Relaxed structures: YFe3

Biaxial strain was applied to YFe3 in the (0001) plane. Positive strain is tensile. The atoms and the rest of the lattice relaxed, so that the only stress is the imposed one.

YFe3 (R-3m), -2% biaxial strain in the (0001) plane, spin-polarized, relaxed in PBEsol:
{"group": "R-3m", "cell": {"a": 4.882, "c": 24.183}, "sites": [["Fe", "3b", 0, 0, 0.5], ["Fe", "6c", 0, 0, 0.3326], ["Fe", "18h", 0.0002, 0.5001, 0.9192], ["Y", "3a", 0, 0, 0], ["Y", "6c", 0, 0, 0.1418]]}

YFe3 (R-3m), -1% biaxial strain in the (0001) plane, spin-polarized, relaxed in PBEsol:
{"group": "R-3m", "cell": {"a": 4.932, "c": 23.991}, "sites": [["Fe", "3b", 0, 0, 0.5], ["Fe", "6c", 0, 0, 0.3326], ["Fe", "18h", 0, 0.5, 0.9191], ["Y", "3a", 0, 0, 0], ["Y", "6c", 0, 0, 0.1419]]}

YFe3 (R-3m), +1% biaxial strain in the (0001) plane, spin-polarized, relaxed in PBEsol:
{"group": "R-3m", "cell": {"a": 5.031, "c": 23.659}, "sites": [["Fe", "3b", 0, 0, 0.5], ["Fe", "6c", 0, 0, 0.3328], ["Fe", "18h", 0.0003, 0.5001, 0.081], ["Y", "3a", 0, 0, 0], ["Y", "6c", 0, 0, 0.142]]}

YFe3 (R-3m), +2% biaxial strain in the (0001) plane, spin-polarized, relaxed in PBEsol:
{"group": "R-3m", "cell": {"a": 5.081, "c": 23.497}, "sites": [["Fe", "3b", 0, 0, 0.5], ["Fe", "6c", 0, 0, 0.3328], ["Fe", "18h", 0.0005, 0.5002, 0.081], ["Y", "3a", 0, 0, 0], ["Y", "6c", 0, 0, 0.142]]}

YFe3 (R-3m), +2% biaxial strain in the (0001) plane, other dimensions held, spin-polarized, relaxed in PBEsol:
{"group": "R-3m", "cell": {"a": 5.081, "c": 23.821}, "sites": [["Fe", "3b", 0, 0, 0.5], ["Fe", "6c", 0, 0, 0.3327], ["Fe", "18h", 0.0007, 0.5004, 0.0809], ["Y", "3a", 0, 0, 0], ["Y", "6c", 0, 0, 0.1419]]}
